Crystal record: Co3Pb2Al (I4/mmm)

This crystal was built from Co3Ga2Al (P4/mmm) by rearranging the Al and Ga atoms into a pattern of space group I4/mmm, then replacing Ga by Pb.

How was it computed?
PBEsol: plane-wave DFT (VASP), gave the structure
PET-OMat-S: machine-learned potential, relaxed for itself
r2SCAN: meta-GGA DFT (VASP), at the PBEsol geometry

Computing times, on virtual CPUs of a shared Intel Xeon server
Method | k-points | One run
PBEsol (VASP) | 8×8×8 | 2.2 min on 16 CPUs
r2SCAN (VASP) | 8×8×8 | 6.9 min on 16 CPUs
PET-OMat-S | n/a | under 1 s on 1 CPU
One run is the wall time to compute the 12-atom cell from scratch, at fixed geometry with those k-points, plus any analysis of its bands, orbitals and charges, which differs between methods.

A machine-learned potential finds that this structure, once disturbed, distorts and gains at least 11 meV per atom. The density of states is a broadened average over interpolated bands, and can be 20% or more from the value at the Fermi level itself. Bulk Co3Pb2Al was computed with parallel spins. At its relaxed geometry under PBEsol, one antiparallel start ends about 40 meV per magnetic atom higher, and no other order was tried.

Where are the atoms?
The crystal is tetragonal (I4/mmm). Its primitive cell in extended XYZ format, in Å:
12
Lattice="-3.0955 3.0955 0 -3.0955 -3.0955 0 3.0955 0 9.4181" pbc="T T T"
Al -1.548 -1.548 4.558
Al -1.548 -1.548 1.72
Pb -1.548 1.548 4.681
Pb -1.548 1.548 1.597
Pb -1.548 -1.548 7.709
Pb -1.548 1.548 7.988
Co 0 0 0.239
Co -3.095 0 0.239
Co 0 0 3.139
Co -3.095 0 3.139
Co 0 0 6.04
Co -3.095 0 6.04

What does the calculation predict?
Property | PBEsol | PET-OMat-S | r2SCAN
Formation energy (eV/atom) | 0.280 | 0.316 | n/a
Spin moment per atom (μB) | 0.32 | n/a | 0.42
Volume per atom (Å³) | 15.04 | 15.88 | n/a
Density of states within 0.4 eV of E_F (states/eV per atom) | 0.72 | n/a | 0.41

It has no band gap in PBEsol, and the states at the Fermi level are mainly Co d.

What is known of its stability?
At 0 K, PET-OMat-S finds it unstable against strain. In PBEsol it is unstable against its elements.